Mo5As2P3 (P-6m2)

This crystal was built from Ta5As2P3 (P-6m2; itself made from TaP by substitution) by replacing Ta by Mo.

How was it computed?
The geometry is from r2SCAN (our DFT code, 500 eV cutoff) under symmetry constraints. Values from the hybrid HSE06 (our DFT code) follow a separate relaxation.

Computing times, on virtual CPUs of a shared AMD EPYC server
Method | k-points | One run
r2SCAN (our DFT code) | 11×11×2 | 65 s on 1 CPU
r2SCAN+SOC (our DFT code) | 11×11×2 | 2.2 min on 2 CPUs
HSE06 (our DFT code) | 10×10×2 | 94 s on 4 CPUs
One run is the wall time to compute the 10-atom cell from scratch, at fixed geometry with those k-points, plus any analysis of its bands, orbitals and charges, which differs between methods.

The formation energy's elemental references include orthorhombic P. The resistivity is only the part that phonons cause in a perfect, ordered crystal, by the Boltzmann equation with harmonic phonons and no thermal expansion. In tests, half of 74 compounds measured 1.1 to 2 times r2SCAN's value, or 1.2 to 2.1 times PBEsol's, in part from their defects. A quarter measured more, carbides often several times as much, and a few about a third less than was computed. The mean over directions is the inverse of the mean conductivity, and is near a polycrystal's value. HSE06 tends to make a metal's bands too wide and its moments too large, so a GGA is often nearer to measurement.

What does the calculation predict?
Property | Method and value
Formation energy (eV/atom) | r2SCAN gives −0.535, HSE06 gives −0.569
Volume per atom (Å³) | r2SCAN gives 15.08, HSE06 gives 14.72
Resistivity from phonons at 300 K (mean over directions), in μΩ cm | r2SCAN gives 13.7

It has no band gap in r2SCAN, and the states at the Fermi level are mainly Mo d. It has none in HSE06 either. N12 in the program VASP disagrees on the formation energy, giving −0.721 eV/atom.

What is known of its stability?
At 0 K, r2SCAN finds no imaginary vibration in a supercell of 500 atoms.

Where are the atoms?
data_Mo5As2P3
_symmetry_space_group_name_H-M 'P-6m2'
_symmetry_Int_Tables_number 187
_cell_length_a 3.272
_cell_length_b 3.272
_cell_length_c 16.263
_cell_angle_alpha 90
_cell_angle_beta 90
_cell_angle_gamma 120
loop_
_atom_site_label
_atom_site_fract_x
_atom_site_fract_y
_atom_site_fract_z
P1 0 0 0.0972
P2 0 0 0.5
As1 0 0 0.2985
Mo1 0.6667 0.3333 0
Mo2 0.6667 0.3333 0.1935
Mo3 0.6667 0.3333 0.4039